Computed properties of In2GaAlS6 (Cm)

In2GaAlS6 was built from In2GaAlO6 (Cm; itself made from Ga2O3 by substitution) by replacing O by S.

How was it computed?
VASP relaxed the cell in PBE, with PBE PAW potentials (Al, S, Ga_d, In_d), a 520 eV cutoff, Gaussian smearing of 0.02 eV. That geometry also served for the hybrid HSE06@PBE (GPAW).

Computing times, on virtual CPUs of a shared server
Method | k-points | One run
PBE (VASP) | 7×4×7 | not given
mBJ (VASP) | 7×4×7 | not given
HSE06@PBE (GPAW) | 4×2×4 | 7.1 min on 4 CPUs
One run is the wall time to compute the 10-atom cell from scratch, at fixed geometry with those k-points, plus any analysis of its bands, orbitals and charges, which differs between methods.

The HSE06@PBE k-mesh misses a band edge, which was reached by a step of 0.16 eV along the PBE bands. The formation energy's elemental references include the S8 molecule.

Where are the atoms?
data_In2GaAlS6
_symmetry_space_group_name_H-M 'Cm'
_symmetry_Int_Tables_number 8
_cell_length_a 15.871
_cell_length_b 3.789
_cell_length_c 7.392
_cell_angle_alpha 90
_cell_angle_beta 102.6
_cell_angle_gamma 90
loop_
_atom_site_label
_atom_site_fract_x
_atom_site_fract_y
_atom_site_fract_z
S1 0.5005 0 0.3097
S2 0.4985 0 0.7862
S3 0.1735 0 0.5719
S4 0.8301 0 0.4468
S5 0.8219 0 0.8643
S6 0.1814 0 0.0793
Al1 0.3374 0 0.6707
Ga1 0.0853 0 0.7922
In1 0.6608 0 0.3015
In2 0.9107 0 0.1774

What does the calculation predict?
Property | Method and value
Band gap (eV) | PBE gives 1.12, HSE06@PBE gives 1.97
Formation energy (eV/atom) | PBE gives −0.642
Volume per atom (Å³) | PBE gives 21.69

In PBE the gap is indirect; the valence edge is mainly S p; the conduction edge is mainly S s, In s and S p.

What is known of its stability?
At 0 K, the machine-learned potential MACE-MPA-0+D3(BJ) finds no imaginary vibration in a supercell of 20 atoms.